CoPdNi2 (P2/m)

This crystal was modelled from CoPtNi2 (P2/m; itself made from Ni by substitution) by replacing Pt by Pd.

Method
PBEsol: plane-wave DFT (VASP), gave the structure
PET-OMat-S: machine-learned potential, relaxed for itself

Computing times, on virtual CPUs of a shared server
Method | k-points | One run
PBEsol (VASP) | 10×16×10 | 3 min on 4 CPUs
PET-OMat-S | n/a | under 1 s on 1 CPU
One run is the wall time to compute the 4-atom cell from scratch, at fixed geometry with those k-points, plus any analysis of its bands, orbitals and charges, which differs between methods.

The density of states is a broadened average over interpolated bands, and can be 20% or more from the value at the Fermi level itself. Bulk CoPdNi2 (CoPdNi2) was computed with parallel spins. At its relaxed geometry under PBEsol, the lower of two antiparallel starts ends about 50 meV per magnetic atom higher, and no other order was tried.

Structure
The crystal is monoclinic (P2/m). Its primitive cell in POSCAR format:
CoPdNi2
1.0
4.3908 0 0.0038
0 2.5591 0
-1.46 0 4.1244
Co Ni Pd
1 2 1
Direct
0.5 0 0.5
0 0 0
0.5 0.5 0
0 0.5 0.5

Stability
At 0 K, PET-OMat-S finds no imaginary vibration in a supercell of 64 atoms. In PBEsol it is unstable against its elements.

Properties
Property | Method and value
Formation energy (eV/atom) | PBEsol gives 0.077, PET-OMat-S gives 0.069
Spin moment per atom (μB) | PBEsol gives 0.85
Volume per atom (Å³) | PBEsol gives 11.59, PET-OMat-S gives 12.07
Bulk modulus (GPa) | PET-OMat-S gives 175
Density of states within 0.4 eV of E_F (states/eV per atom) | PBEsol gives 1.35

It has no band gap in PBEsol, and the states at the Fermi level are mainly Ni d and Co d.